Relaxed structures: BaInCrF6

One point defect at a time was put into BaInCrF6: Cr vacancy; In-on-Ba antisite; In interstitial. The perfect cell has 54 atoms. Its lattice was held, and the atoms relaxed.

A neutral Cr vacancy in BaInCrF6 (P3m1), 54-atom cell, spin-polarized, relaxed in r2SCAN:
{"group": "P31m", "cell": {"a": 9.967, "c": 9.313}, "sites": [["Ba", "3c", 0, 0.3485, 0.0126], ["Ba", "3c", 0, 0.3647, 0.5085], ["Cr", "1a", 0, 0, 0.6044], ["Cr", "2b", "1/3", "2/3", 0.1726], ["Cr", "2b", "1/3", "2/3", 0.6738], ["F", "3c", 0, 0.1611, 0.7163], ["F", "3c", 0, 0.1842, 0.258], ["F", "3c", 0, 0.8136, 0.0362], ["F", "3c", 0, 0.8397, 0.4877], ["F", "6d", 0.166, 0.5035, 0.7795], ["F", "6d", 0.1736, 0.4948, 0.2759], ["F", "6d", 0.1737, 0.6632, 0.0557], ["F", "6d", 0.1807, 0.6747, 0.5562], ["In", "3c", 0, 0.6858, 0.7915], ["In", "3c", 0, 0.7555, 0.2524]]}

A neutral Cr vacancy in BaInCrF6 (P3m1), 54-atom cell, spin-polarized, relaxed in PBEsol (doubtful):
{"group": "P31m", "cell": {"a": 9.895, "c": 9.243}, "sites": [["Ba", "3c", 0, 0.3379, 0.0065], ["Ba", "3c", 0, 0.3562, 0.5066], ["Cr", "1a", 0, 0, 0.6156], ["Cr", "2b", "1/3", "2/3", 0.1725], ["Cr", "2b", "1/3", "2/3", 0.6714], ["F", "3c", 0, 0.1624, 0.7292], ["F", "3c", 0, 0.1856, 0.2577], ["F", "3c", 0, 0.812, 0.0241], ["F", "3c", 0, 0.8386, 0.5047], ["F", "6d", 0.1678, 0.501, 0.7786], ["F", "6d", 0.1704, 0.6569, 0.0588], ["F", "6d", 0.1773, 0.6694, 0.5547], ["F", "6d", 0.1781, 0.4964, 0.2772], ["In", "3c", 0, 0.6816, 0.7829], ["In", "3c", 0, 0.7472, 0.2453]]}

A neutral In-on-Ba antisite in BaInCrF6 (P3m1), 54-atom cell, spin-polarized, relaxed in r2SCAN:
{"group": "P31m", "cell": {"a": 9.967, "c": 9.313}, "sites": [["Ba", "1a", 0, 0, 0.4976], ["Ba", "2b", "1/3", "2/3", 0.5008], ["Ba", "2b", "1/3", "2/3", 0.9965], ["Cr", "3c", 0, 0.6583, 0.1661], ["Cr", "3c", 0, 0.6648, 0.6574], ["F", "3c", 0, 0.4999, 0.0496], ["F", "3c", 0, 0.5049, 0.5462], ["F", "3c", 0, 0.8185, 0.2772], ["F", "3c", 0, 0.8323, 0.7591], ["F", "6d", 0.1598, 0.8239, 0.544], ["F", "6d", 0.1626, 0.6558, 0.2703], ["F", "6d", 0.1646, 0.6668, 0.7662], ["F", "6d", 0.1648, 0.8158, 0.0541], ["In", "1a", 0, 0, 0.9641], ["In", "3c", 0, 0.3184, 0.2423], ["In", "3c", 0, 0.3282, 0.7637]]}

A neutral In-on-Ba antisite in BaInCrF6 (P3m1), 54-atom cell, spin-polarized, relaxed in PBEsol:
{"group": "P31m", "cell": {"a": 9.895, "c": 9.243}, "sites": [["Ba", "1a", 0, 0, 0.4991], ["Ba", "2b", "1/3", "2/3", 0.0011], ["Ba", "2b", "1/3", "2/3", 0.5028], ["Cr", "3c", 0, 0.6604, 0.1605], ["Cr", "3c", 0, 0.6635, 0.6556], ["F", "3c", 0, 0.5023, 0.0443], ["F", "3c", 0, 0.5041, 0.5438], ["F", "3c", 0, 0.8205, 0.2729], ["F", "3c", 0, 0.8303, 0.7579], ["F", "6d", 0.1594, 0.8228, 0.5419], ["F", "6d", 0.163, 0.8156, 0.0473], ["F", "6d", 0.1632, 0.6586, 0.2674], ["F", "6d", 0.1649, 0.6659, 0.7645], ["In", "1a", 0, 0, 0.9871], ["In", "3c", 0, 0.3223, 0.7784], ["In", "3c", 0, 0.3239, 0.2627]]}

A neutral In interstitial in BaInCrF6 (P3m1), 54-atom cell, spin-polarized, relaxed in r2SCAN:
55
Lattice="0 0 9.3132 8.6316 -4.9834 0 8.6316 4.9834 0" pbc="T T T"
Ba 5.162 -0.33 0.174
F 7.387 0.955 1.622
In 8.635 -1.67 1.982
In 14.369 -1.635 1.982
F 7.181 -4.13 2.149
F 10.108 -4.126 2.113
F 11.512 -1.664 2.149
F 12.979 0.868 2.113
In 11.242 3.181 2.054
F 10.135 0.921 2.171
F 8.731 3.352 2.171
F 5.793 -1.657 2.293
F 4.328 0.881 2.293
Cr 8.546 1.624 2.978
Cr 11.467 -3.288 3.171
Cr 14.384 1.627 3.171
F 8.371 -0.022 3.886
F 7.033 2.296 3.886
F 10.077 -2.46 4.17
F 14.406 0.009 4.17
F 2.75 0.124 4.247
F 12.98 2.339 4.247
F 7.07 -2.596 4.303
F 12.785 -2.527 4.303
F 9.736 2.311 4.323
Ba 8.619 -4.78 4.585
Ba 5.472 -0.15 4.633
Ba 11.668 -0.094 4.585
In 8.338 1.504 6.172
F 10.1 -3.894 6.664
F 13.176 0.746 6.664
F 10.512 0.978 6.718
In 11.34 3.237 6.713
F 8.969 3.65 6.718
F 7.303 -4.035 6.823
F 5.802 -1.662 6.769
F 11.655 -1.606 6.823
F 4.328 0.891 6.769
In 8.58 -1.536 6.941
In 5.826 3.233 6.941
Cr 5.794 -3.308 7.719
Cr 11.531 -3.276 7.719
F 6.874 0.659 8.191
F 10.204 -2.505 8.831
F 2.702 0.112 8.773
F 14.43 0.142 8.831
F 12.945 2.303 8.773
F 7.07 -2.446 8.877
F 4.283 2.381 8.877
F 9.201 -0.19 9.002
Cr 8.398 1.539 8.981
F 7.302 3.099 9.002
Ba 8.679 -4.756 9.192
Ba 11.718 -0.054 9.192
F 10.08 2.51 9.199

A neutral In interstitial in BaInCrF6 (P3m1), 54-atom cell, spin-polarized, relaxed in PBEsol:
55
Lattice="0 0 9.2435 8.5693 -4.9475 0 8.5693 4.9475 0" pbc="T T T"
Ba 5.117 -0.332 0.168
F 7.327 0.944 1.621
In 8.581 -1.653 1.937
In 14.274 -1.618 1.937
F 7.136 -4.093 2.133
F 10.03 -4.097 2.098
F 11.438 -1.65 2.133
F 12.882 0.859 2.098
In 11.174 3.165 2.075
F 10.064 0.885 2.18
F 8.644 3.344 2.18
F 5.739 -1.633 2.277
F 4.301 0.858 2.277
Cr 8.485 1.613 2.977
Cr 11.389 -3.266 3.153
Cr 14.281 1.619 3.153
F 8.3 -0.029 3.889
F 6.971 2.274 3.889
F 10.006 -2.436 4.151
F 14.309 0.007 4.151
F 2.737 0.103 4.219
F 12.873 2.337 4.219
F 7.025 -2.565 4.279
F 12.706 -2.51 4.279
F 9.698 2.313 4.293
Ba 8.558 -4.735 4.528
Ba 11.594 -0.097 4.528
Ba 5.451 -0.139 4.584
In 8.29 1.501 6.145
F 10.022 -3.849 6.607
F 13.093 0.727 6.607
In 11.272 3.222 6.631
F 5.739 -1.639 6.708
F 4.295 0.861 6.708
F 10.466 0.914 6.652
F 8.87 3.678 6.652
F 7.257 -3.993 6.773
F 11.586 -1.596 6.773
In 8.528 -1.539 6.84
In 5.777 3.226 6.84
Cr 5.75 -3.276 7.668
Cr 11.453 -3.258 7.668
F 6.812 0.647 8.115
F 2.676 0.085 8.701
F 12.827 2.294 8.701
F 10.131 -2.492 8.779
F 7.011 -2.414 8.828
F 14.323 0.144 8.779
F 4.26 2.35 8.828
F 9.131 -0.194 8.949
Cr 8.324 1.52 8.911
F 7.243 3.075 8.949
Ba 8.619 -4.729 9.104
Ba 11.629 -0.048 9.104
F 9.987 2.48 9.139
